Crystal record: VSnPtSe6 (Cm)

The starting structure is that of PtSe2 (P-3m1), with 1/3 of the Pt replaced by Sn and 1/3 of the Pt replaced by V in one ordered arrangement.

Method
Structure relaxed by rVV10 in our DFT code. Also run on that structure: r2SCAN+D3(BJ) (VASP) and mBEEF (VASP).

Computing times, on virtual CPUs of a shared AMD EPYC server
Method | k-points | One run
rVV10 (our DFT code) | 8×6×8 | 4 min on 2 CPUs
r2SCAN+D3(BJ) (VASP) | 8×6×8 | not given
mBEEF (VASP) | 8×6×8 | not given
HSE12 (our DFT code) | 5×3×5 | 5.7 min on 6 CPUs
HSE06+D3(BJ) (our DFT code) | 5×3×5 | 3.6 min on 6 CPUs
One run is the wall time to compute the 9-atom cell from scratch, at fixed geometry with those k-points, plus any analysis of its bands, orbitals and charges, which differs between methods.

mBEEF is a meta-GGA that was fitted to molecules, solids and adsorption together. The density of states is a broadened average over interpolated bands, and can be 20% or more from the value at the Fermi level itself. The spins were started parallel. The geometry comes from the rVV10 functional, which tends to make lattice constants too large, by up to about 3%.

Structure
The crystal is monoclinic (Cm). Its primitive cell in POSCAR format:
VSnPtSe6
1.0
0 3.7669 0
-0.0658 0 5.6084
9.982 -1.8834 -0.1138
V Se Sn Pt
1 6 1 1
Direct
0.6674 0.9859 0.3349
0.4349 0.2818 0.8699
0.8802 0.7521 0.7603
0.776 0.2395 0.552
0.2226 0.7427 0.4451
0.1222 0.2574 0.2445
0.5635 0.7255 0.127
0.0014 0.0132 0.0027
0.3318 0.0019 0.6636

Properties
Formation energy (eV/atom): rVV10 gives −0.387
Spin moment per atom (μB): rVV10 gives 0.15, r2SCAN+D3(BJ) gives 0.15, mBEEF gives 0.16
Volume per atom (Å³): rVV10 gives 23.43
Density of states within 0.4 eV of E_F (states/eV per atom): rVV10 gives 0.53, r2SCAN+D3(BJ) gives 0.43, mBEEF gives 0.43

It has no band gap in rVV10, and the states at the Fermi level are mainly V d and Se p.